Relaxed structures: SnSi2CGe2

In SnSi2CGe2, one Sn atom in 6 (4-fold site) was replaced by Al or Ga. All runs used one cell of 36 atoms, in which the atoms and the lattice relaxed.

Al substituting for Sn (4-fold site) in SnSi2CGe2 (P3m1), 1 in 6, spin-polarized, relaxed in PBE (GPAW):
{"group": "P31m", "cell": {"a": 6.538, "c": 19.205}, "sites": [["Al", "1a", 0, 0, 0.262], ["C", "1a", 0, 0, 0.16], ["C", "1a", 0, 0, 0.8357], ["C", "2b", "1/3", "2/3", 0.1612], ["C", "2b", "1/3", "2/3", 0.836], ["Ge", "1a", 0, 0, 0.5122], ["Ge", "2b", "1/3", "2/3", 0.5078], ["Ge", "3c", 0, 0.6647, 0.682], ["Ge", "3c", 0, 0.6667, 0.9855], ["Ge", "3c", 0, 0.7033, 0.3378], ["Si", "1a", 0, 0, 0.6375], ["Si", "1a", 0, 0, 0.9363], ["Si", "2b", "1/3", "2/3", 0.6344], ["Si", "2b", "1/3", "2/3", 0.9365], ["Si", "3c", 0, 0.6648, 0.8085], ["Si", "3c", 0, 0.6704, 0.4622], ["Sn", "2b", "1/3", "2/3", 0.2763], ["Sn", "3c", 0, 0.6667, 0.1246]]}

Ga substituting for Sn (4-fold site) in SnSi2CGe2 (P3m1), 1 in 6, spin-polarized, relaxed in PBE (GPAW) (doubtful):
{"group": "P31m", "cell": {"a": 6.545, "c": 19.203}, "sites": [["C", "1a", 0, 0, 0.1599], ["C", "1a", 0, 0, 0.8356], ["C", "2b", "1/3", "2/3", 0.1609], ["C", "2b", "1/3", "2/3", 0.8359], ["Ga", "1a", 0, 0, 0.2649], ["Ge", "1a", 0, 0, 0.512], ["Ge", "2b", "1/3", "2/3", 0.508], ["Ge", "3c", 0, 0.6649, 0.682], ["Ge", "3c", 0, 0.6667, 0.9854], ["Ge", "3c", 0, 0.6972, 0.3377], ["Si", "1a", 0, 0, 0.6374], ["Si", "1a", 0, 0, 0.9361], ["Si", "2b", "1/3", "2/3", 0.6346], ["Si", "2b", "1/3", "2/3", 0.9362], ["Si", "3c", 0, 0.6651, 0.8085], ["Si", "3c", 0, 0.6701, 0.4624], ["Sn", "2b", "1/3", "2/3", 0.2756], ["Sn", "3c", 0, 0.6671, 0.1246]]}
